Computed properties of Hf2CGe (R3m)

Hf2CGe was built from Hf2CSn (R3m) by replacing Sn by Ge.

Method
r2SCAN: meta-GGA DFT (our DFT code), gave the structure
PBEsol: plane-wave DFT (our DFT code), relaxed for itself

Computing times, on virtual CPUs of a shared AMD EPYC server
Method | k-points | One run
r2SCAN (our DFT code) | 13×13×13 | 91 s on 1 CPU
PBEsol (our DFT code) | 13×13×13 | 74 s on 1 CPU
r2SCAN+rVV10 (VASP) | 13×13×13 | not given
HSE06 (our DFT code) | 11×11×11 | 98 s on 8 CPUs
One run is the wall time to compute the 4-atom cell from scratch, at fixed geometry with those k-points, plus any analysis of its bands, orbitals and charges, which differs between methods.

The formation energy's elemental references include diamond-cubic C. The plasma energy is the unscreened one, from the bands' slopes on the Fermi surface, which was sampled on a fine grid of its own, and not on the k-mesh. It is not the plasmon's energy, which is shifted by transitions between bands. Among metals that have been measured, Drude fits to optical data mostly come within 10% of such values for simple and noble metals. They are up to about 40% lower for transition metals and their compounds, and lower still for strongly correlated ones. The mean over directions is a root mean square. Spin-orbit coupling can matter with Hf: in tests on metals with 5d elements, it lowered the plasma energy by 5% typically and 17% at most. The resistivity is only the part that phonons cause in a perfect, ordered crystal, by the Boltzmann equation with harmonic phonons and no thermal expansion. In tests, half of 74 compounds measured 1.1 to 2 times r2SCAN's value, or 1.2 to 2.1 times PBEsol's, in part from their defects. A quarter measured more, carbides often several times as much, and a few about a third less than was computed. Spin-orbit coupling is left out, and can matter with Hf: in tests with Ta, W, Re, Ir and Pt, leaving it out put the resistivity 4 to 36% low. The mean over directions is the inverse of the mean conductivity, and is near a polycrystal's value.

Structure
The crystal is trigonal (R3m). Its primitive cell in POSCAR format:
Hf2CGe
1.0
1.6363 2.8342 0
-1.6363 2.8342 0
0 -1.8894 6.8466
C Ge Hf
1 1 2
Direct
0.3881 0.3881 0.1643
0.5571 0.5571 0.6712
0.9949 0.9949 0.9847
0.7841 0.7841 0.3524

Properties
Method | Formation energy (eV/atom) | Volume per atom (Å³) | Resistivity from phonons at 300 K (mean over directions), in μΩ cm | Drude plasma energy (mean over directions), in eV
r2SCAN | −0.879 | 15.88 | n/a | 5.44
PBEsol | −0.860 | 15.54 | 20.7 | 5.27

It has no band gap in r2SCAN, and the states at the Fermi level are mainly Hf d. It has none in HSE06 either.

Stability
At 0 K, PBEsol finds no imaginary vibration in a supercell of 500 atoms.